Relaxed structures: Se

Hydrostatic pressure was applied to Se. The atoms and the lattice relaxed at each pressure.

Se (R-3), relaxed in vdW-DF3-opt2 (Quantum ESPRESSO):
{"group": "R-3", "cell": {"a": 10.945, "c": 4.507}, "sites": [["Se", "18f", 0.0397, 0.8266, 0.1278]]}

Se (R-3), at 1.5 GPa, relaxed in vdW-DF3-opt2 (Quantum ESPRESSO):
{"group": "R-3", "cell": {"a": 10.832, "c": 4.286}, "sites": [["Se", "18f", 0.0387, 0.8243, 0.1381]]}

Se (R-3), at 3 GPa, relaxed in HSE06+D3 (VASP) (doubtful: two programs disagree under rev-vdW-DF2):
{"group": "R-3", "cell": {"a": 10.936, "c": 4.189}, "sites": [["Se", "18f", 0.0419, 0.8342, 0.13]]}

Se (R-3), at 3 GPa, relaxed in rev-vdW-DF2 (VASP) (doubtful: two programs disagree under rev-vdW-DF2):
{"group": "R-3", "cell": {"a": 10.752, "c": 4.157}, "sites": [["Se", "18f", 0.0379, 0.8223, 0.1463]]}

Se (R-3), at 3 GPa, relaxed in r2SCAN+D3(BJ) (VASP) (doubtful: two programs disagree under rev-vdW-DF2):
{"group": "R-3", "cell": {"a": 10.934, "c": 4.138}, "sites": [["Se", "18f", 0.0395, 0.8308, 0.1342]]}

Se (R-3), at 3 GPa, relaxed in vdW-DF3-opt2 (Quantum ESPRESSO):
{"group": "R-3", "cell": {"a": 10.749, "c": 4.158}, "sites": [["Se", "18f", 0.0381, 0.8228, 0.1452]]}

Se (R-3), at 4.5 GPa, relaxed in HSE06+D3 (VASP) (doubtful: two programs disagree under rev-vdW-DF2):
{"group": "R-3", "cell": {"a": 10.835, "c": 4.064}, "sites": [["Se", "18f", 0.0414, 0.8326, 0.1354]]}

Se (R-3), at 4.5 GPa, relaxed in rev-vdW-DF2 (VASP) (doubtful: two programs disagree under rev-vdW-DF2):
{"group": "R-3", "cell": {"a": 10.689, "c": 4.065}, "sites": [["Se", "18f", 0.0374, 0.8214, 0.1517]]}

Se (R-3), at 4.5 GPa, relaxed in r2SCAN+D3(BJ) (VASP) (doubtful: two programs disagree under rev-vdW-DF2):
{"group": "R-3", "cell": {"a": 10.82, "c": 4.054}, "sites": [["Se", "18f", 0.0391, 0.829, 0.1391]]}

Se (R-3), at 4.5 GPa, relaxed in vdW-DF3-opt2 (Quantum ESPRESSO):
{"group": "R-3", "cell": {"a": 10.683, "c": 4.066}, "sites": [["Se", "18f", 0.0375, 0.8218, 0.1506]]}
